Relaxed structures: MoSi2

Biaxial strain was applied to MoSi2 in the (0001) plane. Positive strain is tensile. The atoms and the rest of the lattice relaxed, so that the only stress is the imposed one.

MoSi2 (P6222), relaxed in PBE (GPAW):
{"group": "P6_222", "cell": {"a": 4.617, "c": 6.613}, "sites": [["Mo", "3d", 0, 0.5, "1/6"], ["Si", "6j", 0.164, 0.3281, 0.5]]}

MoSi2 (P6222), +1% biaxial strain in the (0001) plane, relaxed in PBE (GPAW):
{"group": "P6_222", "cell": {"a": 4.664, "c": 6.575}, "sites": [["Mo", "3d", 0, 0.5, "1/6"], ["Si", "6j", 0.1639, 0.3278, 0.5]]}

MoSi2 (P6222), +1% biaxial strain in the (0001) plane, relaxed in r2SCAN (VASP):
{"group": "P6_222", "cell": {"a": 4.633, "c": 6.541}, "sites": [["Mo", "3d", 0, 0.5, "1/6"], ["Si", "6j", 0.1636, 0.3273, 0.5]]}

MoSi2 (P6222), +2% biaxial strain in the (0001) plane, relaxed in PBE (GPAW):
{"group": "P6_222", "cell": {"a": 4.71, "c": 6.538}, "sites": [["Mo", "3d", 0, 0.5, "1/6"], ["Si", "6j", 0.1638, 0.3276, 0.5]]}

MoSi2 (P6222), +2% biaxial strain in the (0001) plane, relaxed in r2SCAN (VASP):
{"group": "P6_222", "cell": {"a": 4.679, "c": 6.505}, "sites": [["Mo", "3d", 0, 0.5, "1/6"], ["Si", "6j", 0.1635, 0.327, 0.5]]}

MoSi2 (P6222), +3% biaxial strain in the (0001) plane, relaxed in PBE (GPAW):
{"group": "P6_222", "cell": {"a": 4.756, "c": 6.503}, "sites": [["Mo", "3d", 0, 0.5, "1/6"], ["Si", "6j", 0.1637, 0.3274, 0.5]]}

MoSi2 (P6222), +3% biaxial strain in the (0001) plane, relaxed in r2SCAN (VASP):
{"group": "P6_222", "cell": {"a": 4.725, "c": 6.471}, "sites": [["Mo", "3d", 0, 0.5, "1/6"], ["Si", "6j", 0.1633, 0.3267, 0.5]]}

MoSi2 (P6222), +3% biaxial strain in the (0001) plane, relaxed in PBEsol (SIESTA):
{"group": "P6_222", "cell": {"a": 4.716, "c": 6.473}, "sites": [["Mo", "3d", 0, 0.5, "1/6"], ["Si", "6j", 0.1638, 0.3276, 0.5]]}

MoSi2 (P6222), +3% biaxial strain in the (0001) plane, other dimensions held, relaxed in PBE (GPAW):
{"group": "P6_222", "cell": {"a": 4.756, "c": 6.613}, "sites": [["Mo", "3d", 0, 0.5, "1/6"], ["Si", "6j", 0.164, 0.328, 0.5]]}

MoSi2 (P6222), +3% biaxial strain in the (0001) plane, other dimensions held, relaxed in r2SCAN (VASP):
{"group": "P6_222", "cell": {"a": 4.725, "c": 6.578}, "sites": [["Mo", "3d", 0, 0.5, "1/6"], ["Si", "6j", 0.1637, 0.3273, 0.5]]}
